Relaxed structures: SnSi

Biaxial strain was applied to SnSi in the (010) plane. Positive strain is tensile. Indices refer to the conventional cell of the ordered crystal (Pmma). The atoms and the rest of the lattice relaxed, so that the only stress is the imposed one.

SnSi (Pmma), -1% biaxial strain in the (010) plane, relaxed in PBEsol (VASP):
{"group": "Pmma", "cell": {"a": 4.206, "b": 4.205, "c": 11.927}, "sites": [["Si", "2e", 0.25, 0, 0.3474], ["Si", "2f", 0.25, 0.5, 0.449], ["Sn", "2e", 0.25, 0, 0.7778], ["Sn", "2f", 0.25, 0.5, 0.9267]]}

SnSi (Pmma), -2% biaxial strain in the (010) plane, relaxed in PBEsol (VASP):
{"group": "Pmma", "cell": {"a": 4.163, "b": 4.248, "c": 11.806}, "sites": [["Si", "2e", 0.25, 0, 0.349], ["Si", "2f", 0.25, 0.5, 0.4484], ["Sn", "2e", 0.25, 0, 0.7784], ["Sn", "2f", 0.25, 0.5, 0.9253]]}

SnSi (Pmma), -3% biaxial strain in the (010) plane, relaxed in PBEsol (VASP):
{"group": "Pmma", "cell": {"a": 4.121, "b": 4.305, "c": 11.686}, "sites": [["Si", "2e", 0.25, 0, 0.3522], ["Si", "2f", 0.25, 0.5, 0.4477], ["Sn", "2e", 0.25, 0, 0.7779], ["Sn", "2f", 0.25, 0.5, 0.9229]]}

SnSi (Pmma), -3% biaxial strain in the (010) plane, other dimensions held, relaxed in PBEsol (VASP):
{"group": "Pmma", "cell": {"a": 4.121, "b": 4.16, "c": 11.686}, "sites": [["Si", "2e", 0.25, 0, 0.349], ["Si", "2f", 0.25, 0.5, 0.4489], ["Sn", "2e", 0.25, 0, 0.7775], ["Sn", "2f", 0.25, 0.5, 0.9258]]}
